Relaxed structures: AlGaZnO4

The amount of N in AlGaZnO4 was varied, by putting it in place of one O atom (next to 3 Ga) in cells of 28 and 7 atoms. In each cell the atoms and the lattice relaxed.

N substituting for O (next to 3 Ga) in AlGaZnO4 (R3m), 6.25% N, spin-polarized, relaxed in PBE (VASP):
{"group": "R3m", "cell": {"a": 6.316, "c": 26.193}, "sites": [["Al", "3a", 0, 0, 0.9965], ["Al", "9b", 0.0008, 0.5004, 0.996], ["Ga", "3a", 0, 0, 0.2154], ["Ga", "9b", 0.0007, 0.5003, 0.2148], ["N", "3a", 0, 0, 0.8825], ["O", "3a", 0, 0, 0.1378], ["O", "3a", 0, 0, 0.2952], ["O", "3a", 0, 0, 0.6984], ["O", "9b", 0.0012, 0.5006, 0.1364], ["O", "9b", 0.167, 0.3341, 0.0321], ["O", "9b", 0.1672, 0.3344, 0.2173], ["O", "9b", 0.1672, 0.3344, 0.6292], ["Zn", "3a", 0, 0, 0.7741], ["Zn", "9b", 0.0015, 0.5008, 0.7742]]}

N substituting for O (next to 3 Ga) in AlGaZnO4 (R3m), 25% N, spin-polarized, relaxed in PBE (VASP):
7
Lattice="1.5884 2.7511 0 -1.5884 2.7511 0 0 -1.8341 8.8412" pbc="T T T"
Al 0 0 0.07
O 0 3.668 0.953
N 0 0 3.124
Ga 0 3.668 3.124
O 0 3.668 5.275
Zn 0 0 5.992
O 0 0 7.986
